Ti2MnGaSi3 (Cmcm)

The starting structure is that of Zr2CuSi4 (Cmcm), with Cu replaced by Mn, Zr replaced by Ti, and the Si on one of its sites replaced by Ga.

Method
VASP relaxed the atoms and the lattice in PBE, with PBE PAW potentials (Si, Ti_pv, Mn_pv, Ga_d), a 520 eV cutoff, Gaussian smearing of 0.1 eV and 7×7×7 k-points along the computed cell's own vectors. The spins are collinear and spin–orbit coupling is left out, so no moment has an orbital part. An atom's moment is the part within a sphere round it, so the atoms' moments needn't add up to the cell's. In a test, such moments on V to Ni lay typically 0.2 to 0.4 μB from measured ordered moments. In a test, a search of spin orders like the one below ended with antiparallel spins for three in four known antiferromagnets, and with parallel ones for seven in eight ferromagnets.

Computing times, on virtual CPUs of a shared Intel Xeon server
Method | k-points | Work | Runs | Total CPU time
PBE (VASP) | 7×7×7 | 1 cell of 14 atoms, relaxed | 5 | 4.7 h
A total includes any relaxation, mostly from another method's geometry, and further runs for band edges, spin states, other properties or references, whose cells and meshes can differ.

The PBE formation energy is against the pure elements, each relaxed by the same method, and has no fitted corrections. In a test on known compounds, such values lay typically 0.05 eV per atom from measured enthalpies, and over 0.18 in one case of ten. It doesn't show whether the crystal is stable against other compounds.

Structure
The crystal is orthorhombic, Cmcm (No. 63), with a = 3.626 Å, b = 30.787 Å, c = 3.614 Å. These and the sites are of the conventional cell, and the computed one has 14 atoms.

Element | Site | Position | Spin moment in PBE (μB)
Si | 4c | 0, 0.5267, 1/4 | 0.00
Si | 4c | 0, 0.3886, 1/4 | 0.00
Si | 4c | 0, 0.1987, 3/4 | −0.04
Ti | 4c | 0, 0.6783, 1/4 | −0.15
Ti | 4c | 0, 0.0433, 3/4 | −0.02
Mn | 4c | 0, 0.2502, 1/4 | 1.87
Ga | 4c | 0, 0.1108, 1/4 | 0.00

Results
Net spin moment of the 14-atom cell: PBE gives 3.29 μB
Formation energy: PBE gives −0.485 eV/atom
Volume: PBE gives 14.41 Å³ per atom

In PBE the state given has parallel spins, and no gap or one of under 0.1 eV. Its spins started with sizes of 4 μB on Mn. The crystal was first relaxed from a start with parallel spins, and two other patterns of signs were then tried at that geometry. The first state is the one given. The nearest other had antiparallel spins that cancel, and lay within 1 meV per atom of Mn of it, above or below. So small a difference leaves the true order open. The relaxation kept the symmetry of the atoms and their starting spins. Any distortions of under 0.02 Å were then averaged out.